Relaxed structures: Ga5P2As3

In Ga5P2As3, one As atom in 9 (site 2 of 3) was replaced by Si or Se. All runs used one cell of 30 atoms, in which the atoms and the lattice relaxed.

Si substituting for As (site 2 of 3) in Ga5P2As3 (Cm), 1 in 9, relaxed in PBE (VASP):
30
Lattice="-5.9829 -3.4542 -0.0242 0.002 -6.912 -0.0121 2.0438 1.18 16.2737" pbc="T T T"
Ga -3.981 -6.904 0.052
Ga -1.984 -3.454 0.064
Ga 0.007 0.004 0.073
P -3.984 -4.602 0.81
P 0.007 -4.607 0.822
P -1.992 -1.15 0.818
Ga -3.978 -4.599 3.195
Ga 0.013 -4.603 3.207
Ga -1.983 -1.145 3.203
As -1.986 -5.757 4.051
As -3.981 -2.299 4.056
As 0.006 -2.3 4.064
Ga -1.982 -5.758 6.543
Ga -3.971 -2.293 6.549
Ga 0.007 -2.295 6.555
P -3.987 -6.901 7.28
P -1.985 -3.46 7.292
P 0.012 0.007 7.306
Ga -3.892 -6.922 9.677
Ga -1.956 -3.368 9.689
Ga -0.014 -0.008 9.708
As -3.961 -4.591 10.5
As 0.028 -4.592 10.512
Si -1.97 -1.138 10.537
Ga -1.936 -1.118 12.939
Ga -3.938 -4.579 12.981
Ga 0.051 -4.578 12.993
As -1.948 -5.743 13.847
As -3.934 -2.271 13.84
As 0.038 -2.273 13.86

Se substituting for As (site 2 of 3) in Ga5P2As3 (Cm), 1 in 9, relaxed in PBE (VASP):
30
Lattice="-6.0529 -3.4946 0.001 -0.0076 -6.9762 0.0005 2.0155 1.1636 16.2733" pbc="T T T"
Ga -4.043 -6.98 0.122
Ga -2.021 -3.492 0.121
Ga 0 0 0.124
P -4.035 -4.651 0.828
P 0 -4.65 0.828
P -2.025 -1.169 0.821
Ga -4.042 -4.656 3.216
Ga -0.008 -4.654 3.215
Ga -2.023 -1.168 3.21
As -2.025 -5.818 4.053
As -4.037 -2.331 4.056
As -0.005 -2.326 4.052
Ga -2.026 -5.813 6.538
Ga -4.044 -2.335 6.538
Ga -0.002 -2.33 6.537
P -4.038 -6.983 7.27
P -2.021 -3.487 7.269
P -0.008 -0.005 7.273
Ga -4.116 -6.94 9.629
Ga -2.023 -3.576 9.628
Ga 0.069 0.04 9.636
Se -2.022 -1.167 10.521
As -4.034 -4.657 10.561
As -0.005 -4.646 10.56
Ga -4.034 -4.653 13.058
Ga -0.001 -4.649 13.057
Ga -2.016 -1.164 13.131
As -2.018 -5.802 13.884
As -4.04 -2.332 13.885
As 0.012 -2.329 13.884
